BaSrCr4O8 (P-31m)

This crystal was derived from BaSrFe4O8 (P-31m) by replacing Fe by Cr.

VASP relaxed the cell in r2SCAN, with PBE PAW potentials (O, Cr, Sr_sv, Ba_sv_GW), a 520 eV cutoff, Gaussian smearing of 0.1 eV. That geometry also served for BEEF-vdW (VASP). A copy was also relaxed with PBEsol (VASP) and the machine-learned potential PET-OMat-S.

Computing times, on virtual CPUs of a shared Intel Xeon server
Method | k-points | One run
r2SCAN (VASP) | 7×7×4 | not given
PBEsol (VASP) | 7×7×4 | not given
BEEF-vdW (VASP) | 7×7×4 | not given
HSE06 (VASP) | 4×4×2 | not given
PET-OMat-S | n/a | under 1 s on 1 CPU
PBEsol+DMFT (w2dynamics) | 8×8×4 | 12 min on 8 CPUs
One run is the wall time to compute the 14-atom cell from scratch, at fixed geometry with those k-points, plus any analysis of its bands, orbitals and charges, which differs between methods. DMFT's k-points and times are for primitive cells, which can have fewer atoms, and one run covers its bands and all the iterations of its loop.

A machine-learned potential finds that this structure, once disturbed, distorts and gains at least 20 meV per atom. BEEF-vdW is a GGA with nonlocal correlation for dispersion forces, fitted with surface chemistry in mind. The density of states is a broadened average over interpolated bands, and can be 20% or more from the value at the Fermi level itself. Bulk BaSrCr4O8 was computed with parallel spins. At its relaxed geometry under PBEsol, one antiparallel start ends about 115 meV per magnetic atom higher, and no other order was tried.

The crystal is trigonal (P-31m). Its primitive cell in POSCAR format:
BaSrCr4O8
1.0
5.4462 0 0
-2.7231 4.7166 0
0 0 8.1228
O Cr Sr Ba
8 4 1 1
Direct
0.3333 0.6667 0
0.6667 0.3333 0
0.336 0 0.2893
0.664 0 0.7107
0 0.336 0.2893
0 0.664 0.7107
0.664 0.664 0.2893
0.336 0.336 0.7107
0.3333 0.6667 0.228
0.6667 0.3333 0.772
0.3333 0.6667 0.772
0.6667 0.3333 0.228
0 0 0.5
0 0 0

At 0 K, PET-OMat-S finds it unstable against strain.

Property | Method and value
Formation energy (eV/atom) | r2SCAN gives −2.319, PBEsol gives −2.072
Spin moment per atom (μB) | r2SCAN gives 0.86, PBEsol gives 0.86, BEEF-vdW gives 0.86
Volume per atom (Å³) | r2SCAN gives 14.90, PBEsol gives 14.48, PET-OMat-S gives 15.69
Density of states within 0.4 eV of E_F (states/eV per atom) | r2SCAN gives 0.38, PBEsol gives 0.47, BEEF-vdW gives 0.43

It has no band gap in r2SCAN, and the states at the Fermi level are mainly Cr d. Dynamical mean-field theory (PBEsol+DMFT in w2dynamics; U = 5.7 eV and J = 0.7 eV on Cr d; a static U of 8 eV on O p) describes the paramagnet at 600 K. Such results depend on U and J, and some true Mott insulators stay metals. The paramagnet is a bad metal, in which d electrons of Cr scatter too strongly to form quasiparticles, so it has no mass enhancement. It has unscreened d moments of up to 2.7 μB.